Trigonal Ti2SeTe3 from first principles

This crystal was derived from Mo2SeTe3 (P3m1) by replacing Mo by W, then rearranging the Se and Te atoms into a pattern of space group P-3m1, then replacing W by Ti.

We optimised the atoms and lattice with plane-wave PBE+D3(BJ) in our DFT code, keeping the symmetry. We then ran LDA (VASP) on the result.

Computing times, on virtual CPUs of a shared Intel Xeon (Granite Rapids) server
Method | k-points | One run
PBE+D3(BJ) (our DFT code) | 10×10×1 | 69 s on 1 CPU
LDA (VASP) | 10×10×1 | not given
One run is the wall time to compute the 12-atom cell from scratch, at fixed geometry with those k-points, plus any analysis of its bands, orbitals and charges, which differs between methods.

The density of states is a broadened average over interpolated bands, and can be 20% or more from the value at the Fermi level itself.

Formation energy (eV/atom): PBE+D3(BJ) gives −0.686
Volume per atom (Å³): PBE+D3(BJ) gives 24.80
Density of states within 0.4 eV of E_F (states/eV per atom): PBE+D3(BJ) gives 0.63, LDA gives 0.70

It has no band gap in PBE+D3(BJ), and the states at the Fermi level are mainly Ti d and Te p.

The crystal is trigonal (P-3m1). Its primitive cell in extended XYZ format, in Å:
12
Lattice="3.6339 0 0 -1.8169 3.147 0 0 0 26.0203" pbc="T T T"
Te 0 0 1.527
Te 0 0 14.512
Te 1.817 1.049 11.426
Te 1.817 1.049 24.412
Te 1.817 1.049 20.829
Te 0 0 5.109
Ti 0 0 9.567
Ti 0 0 22.618
Ti 1.817 1.049 3.32
Ti 1.817 1.049 16.372
Se 1.817 1.049 8.112
Se 0 0 17.827